Relaxed structures: CsGeBr3

In CsGeBr3, every Br atom was replaced by Cl or I. Each began in the structure of CsGeBr3, and the atoms and the lattice relaxed within its symmetry.

CsGeBr3 (Pm-3m), unstable to distortion according to a learned potential, relaxed in AM05 (SIESTA):
{"group": "Pm-3m", "cell": {"a": 5.536}, "sites": [["Br", "3c", 0, 0.5, 0.5], ["Cs", "1a", 0, 0, 0], ["Ge", "1b", 0.5, 0.5, 0.5]]}

CsGeCl3 (Pm-3m), unstable to distortion according to a learned potential, relaxed in SCAN (VASP):
{"group": "Pm-3m", "cell": {"a": 5.253}, "sites": [["Cl", "3c", 0, 0.5, 0.5], ["Cs", "1a", 0, 0, 0], ["Ge", "1b", 0.5, 0.5, 0.5]]}

CsGeCl3 (Pm-3m), unstable to distortion according to a learned potential, relaxed in AM05 (SIESTA):
{"group": "Pm-3m", "cell": {"a": 5.284}, "sites": [["Cl", "3c", 0, 0.5, 0.5], ["Cs", "1a", 0, 0, 0], ["Ge", "1b", 0.5, 0.5, 0.5]]}

CsGeI3 (Pm-3m), unstable to distortion according to a learned potential, relaxed in SCAN (VASP):
{"group": "Pm-3m", "cell": {"a": 5.908}, "sites": [["Cs", "1a", 0, 0, 0], ["Ge", "1b", 0.5, 0.5, 0.5], ["I", "3c", 0, 0.5, 0.5]]}

CsGeCl3 (Pm-3m), held on the lattice of CsGeBr3, relaxed in SCAN (VASP):
{"group": "Pm-3m", "cell": {"a": 5.517}, "sites": [["Cl", "3c", 0, 0.5, 0.5], ["Cs", "1a", 0, 0, 0], ["Ge", "1b", 0.5, 0.5, 0.5]]}

CsGeCl3 (Pm-3m), held on the lattice of CsGeBr3, relaxed in AM05 (SIESTA):
{"group": "Pm-3m", "cell": {"a": 5.535}, "sites": [["Cl", "3c", 0, 0.5, 0.5], ["Cs", "1a", 0, 0, 0], ["Ge", "1b", 0.5, 0.5, 0.5]]}
